Tetragonal CaZn2AlSi from first principles

The starting structure is a calculated one from the Open Quantum Materials Database.

r2SCAN: meta-GGA DFT (our DFT code), gave the structure
HSE06: hybrid DFT (our DFT code), relaxed for itself

Computing times, on virtual CPUs of a shared AMD EPYC server
Method | k-points | One run
r2SCAN (our DFT code) | 9×9×9 | 45 s on 1 CPU
r2SCAN+SOC (our DFT code) | 9×9×9 | 2.9 min on 12 CPUs
HSE06 (our DFT code) | 7×7×7 | 66 s on 2 CPUs
One run is the wall time to compute the 5-atom cell from scratch, at fixed geometry with those k-points, plus any analysis of its bands, orbitals and charges, which differs between methods.

The plasma energy is the unscreened one, from the bands' slopes on the Fermi surface, which was sampled on a fine grid of its own, and not on the k-mesh. It is not the plasmon's energy, which is shifted by transitions between bands. Among metals that have been measured, Drude fits to optical data mostly come within 10% of such values for simple and noble metals. They are up to about 40% lower for transition metals and their compounds, and lower still for strongly correlated ones. The mean over directions is a root mean square, and can be far from the value in any one direction: here the values in the basal plane and along c differ by a factor of up to 3.2. The resistivity is only the part that phonons cause in a perfect, ordered crystal, by the Boltzmann equation with harmonic phonons and no thermal expansion. In tests, half of 74 compounds measured 1.1 to 2 times r2SCAN's value, or 1.2 to 2.1 times PBEsol's, in part from their defects. A quarter measured more, carbides often several times as much, and a few about a third less than was computed. The mean over directions is the inverse of the mean conductivity, and is near a polycrystal's value. HSE06 tends to make a metal's bands too wide and its moments too large, so a GGA is often nearer to measurement.

Property | r2SCAN | HSE06
Formation energy (eV/atom) | −0.297 | −0.240
Volume per atom (Å³) | 18.12 | 18.58
Resistivity from phonons at 300 K (mean over directions), in μΩ cm | 11.1 | n/a
Drude plasma energy (mean over directions), in eV | 5.08 | n/a

It has no band gap in r2SCAN. It has none in HSE06 either. GAM in the program VASP disagrees on the formation energy, giving 0.104 eV/atom.

At 0 K, r2SCAN finds no imaginary vibration in a supercell of 320 atoms.

The crystal is tetragonal, I-4m2 (No. 119), with a = 4.018 Å, c = 11.228 Å. Its sites are Al 2d (1/2, 0, 1/4); Si 2c (0, 1/2, 1/4); Ca 2a (0, 0, 0); Zn 4e (0, 0, 0.3911).